Relaxed structures: MnTiP2

The amount of Se in MnTiP2 was varied, by putting it in place of one P atom in cells of 36, 16 and 8 atoms. In each cell the atoms and the lattice relaxed.

MnTiP2 (P-3m1), spin-polarized, relaxed in r2SCAN (VASP) (doubtful):
{"group": "P-3m1", "cell": {"a": 3.473, "c": 5.848}, "sites": [["Mn", "1b", 0, 0, 0.5], ["P", "2d", "1/3", "2/3", 0.2584], ["Ti", "1a", 0, 0, 0]]}

Se substituting for P in MnTiP2 (P-3m1), 5.56% Se, spin-polarized, relaxed in PBE (our DFT code):
{"group": "R3m", "cell": {"a": 10.22, "c": 17.367}, "sites": [["Mn", "9b", 0.2153, 0.4306, 0.2758], ["Mn", "9b", 0.221, 0.442, 0.6115], ["Mn", "9b", 0.2211, 0.1106, 0.2775], ["P", "3a", 0, 0, 0.0195], ["P", "3a", 0, 0, 0.3545], ["P", "9b", 0.1088, 0.2176, 0.1997], ["P", "9b", 0.1104, 0.2207, 0.5359], ["P", "9b", 0.1109, 0.5555, 0.5351], ["P", "18c", 0.0026, 0.3346, 0.0214], ["Se", "3a", 0, 0, 0.6873], ["Ti", "9b", 0.2197, 0.4395, 0.446], ["Ti", "9b", 0.2215, 0.443, 0.7766], ["Ti", "9b", 0.2216, 0.1108, 0.4452]]}

Se substituting for P in MnTiP2 (P-3m1), 12.5% Se, spin-polarized, relaxed in PBE (our DFT code):
16
Lattice="-1.7111 -2.9641 -5.8105 1.7115 2.9639 -5.8105 6.8432 0.0011 -0.0002" pbc="T T T"
Mn -0.001 -0.141 -8.674
Mn 3.424 -0.001 -8.738
P 3.421 -1.974 -7.401
P 1.712 0.987 -7.427
P 5.131 0.988 -7.401
P 0 -1.976 -7.293
Ti 0.03 0.04 -5.827
Ti 3.393 0.017 -5.843
Ti 1.692 2.918 -5.827
Ti 5.153 2.953 -5.807
P 1.713 -0.981 -4.265
P 3.417 1.971 -4.265
P 6.847 1.975 -4.255
Se 5.13 -0.986 -4.218
Mn 0.122 0.072 -2.864
Mn 3.3 0.071 -2.862

Se substituting for P in MnTiP2 (P-3m1), 25% Se, spin-polarized, relaxed in PBE (our DFT code):
8
Lattice="3.4299 0 0 -1.7149 2.9704 0 0 0 11.8896" pbc="T T T"
Se 0 1.98 1.52
Mn 0 0 3.156
P 1.715 0.99 4.466
Ti 0 0 6.011
P 0 1.98 7.568
Mn 0 0 8.865
P 1.715 0.99 10.197
Ti 0 0 11.72

Se substituting for P in MnTiP2 (P-3m1), 25% Se, spin-polarized, relaxed in r2SCAN (VASP) (doubtful):
8
Lattice="3.5358 0 0 -1.7679 3.0621 0 0 0 11.9681" pbc="T T T"
Se 0 2.041 1.462
Mn 0 0 3.169
P 1.768 1.021 4.575
Ti 0 0 6.042
P 0 2.041 7.535
Mn 0 0 8.931
P 1.768 1.021 10.358
Ti 0 0 11.785
